Relaxed structures: MnNi5P

In MnNi5P, every Ni atom was replaced by Fe, Co or Pd. Each began in the structure of MnNi5P, and the atoms and the lattice relaxed within its symmetry.

MnNi5P (P4/mmm), spin-polarized, relaxed in HSE12 (doubtful):
{"group": "P4/mmm", "cell": {"a": 3.631, "c": 6.23}, "sites": [["Mn", "1a", 0, 0, 0], ["Ni", "1c", 0.5, 0.5, 0], ["Ni", "4i", 0, 0.5, 0.2911], ["P", "1d", 0.5, 0.5, 0.5]]}

MnFe5P (P4/mmm), spin-polarized, relaxed in PBEsol (doubtful):
{"group": "P4/mmm", "cell": {"a": 3.551, "c": 6.081}, "sites": [["Fe", "1c", 0.5, 0.5, 0], ["Fe", "4i", 0, 0.5, 0.2777], ["Mn", "1a", 0, 0, 0], ["P", "1d", 0.5, 0.5, 0.5]]}

MnFe5P (P4/mmm), spin-polarized, relaxed in r2SCAN (doubtful):
{"group": "P4/mmm", "cell": {"a": 3.609, "c": 6.94}, "sites": [["Fe", "1c", 0.5, 0.5, 0], ["Fe", "4i", 0, 0.5, 0.2869], ["Mn", "1a", 0, 0, 0], ["P", "1d", 0.5, 0.5, 0.5]]}

MnCo5P (P4/mmm), spin-polarized, relaxed in r2SCAN (doubtful):
{"group": "P4/mmm", "cell": {"a": 3.598, "c": 6.207}, "sites": [["Co", "1c", 0.5, 0.5, 0], ["Co", "4i", 0, 0.5, 0.2862], ["Mn", "1a", 0, 0, 0], ["P", "1d", 0.5, 0.5, 0.5]]}

MnCo5P (P4/mmm), spin-polarized, relaxed in HSE06 (doubtful):
{"group": "P4/mmm", "cell": {"a": 3.645, "c": 6.654}, "sites": [["Co", "1c", 0.5, 0.5, 0], ["Co", "4i", 0, 0.5, 0.2829], ["Mn", "1a", 0, 0, 0], ["P", "1d", 0.5, 0.5, 0.5]]}

MnPd5P (P4/mmm), spin-polarized, relaxed in r2SCAN:
{"group": "P4/mmm", "cell": {"a": 3.905, "c": 6.845}, "sites": [["Mn", "1a", 0, 0, 0], ["P", "1d", 0.5, 0.5, 0.5], ["Pd", "1c", 0.5, 0.5, 0], ["Pd", "4i", 0, 0.5, 0.2936]]}

MnPd5P (P4/mmm), spin-polarized, relaxed in HSE12:
{"group": "P4/mmm", "cell": {"a": 3.893, "c": 6.909}, "sites": [["Mn", "1a", 0, 0, 0], ["P", "1d", 0.5, 0.5, 0.5], ["Pd", "1c", 0.5, 0.5, 0], ["Pd", "4i", 0, 0.5, 0.2983]]}

MnPd5P (P4/mmm), spin-polarized, relaxed in HSE06:
{"group": "P4/mmm", "cell": {"a": 3.898, "c": 6.901}, "sites": [["Mn", "1a", 0, 0, 0], ["P", "1d", 0.5, 0.5, 0.5], ["Pd", "1c", 0.5, 0.5, 0], ["Pd", "4i", 0, 0.5, 0.2974]]}

MnPd5P (P4/mmm), held on the lattice of MnNi5P, spin-polarized, relaxed in r2SCAN:
{"group": "P4/mmm", "cell": {"a": 3.567, "c": 6.245}, "sites": [["Mn", "1a", 0, 0, 0], ["P", "1d", 0.5, 0.5, 0.5], ["Pd", "1c", 0.5, 0.5, 0], ["Pd", "4i", 0, 0.5, 0.2901]]}

MnPd5P (P4/mmm), held on the lattice of MnNi5P, spin-polarized, relaxed in HSE12:
{"group": "P4/mmm", "cell": {"a": 3.631, "c": 6.229}, "sites": [["Mn", "1a", 0, 0, 0], ["P", "1d", 0.5, 0.5, 0.5], ["Pd", "1c", 0.5, 0.5, 0], ["Pd", "4i", 0, 0.5, 0.2919]]}

MnPd5P (P4/mmm), held on the lattice of MnNi5P, spin-polarized, relaxed in HSE06:
{"group": "P4/mmm", "cell": {"a": 3.607, "c": 6.271}, "sites": [["Mn", "1a", 0, 0, 0], ["P", "1d", 0.5, 0.5, 0.5], ["Pd", "1c", 0.5, 0.5, 0], ["Pd", "4i", 0, 0.5, 0.2918]]}
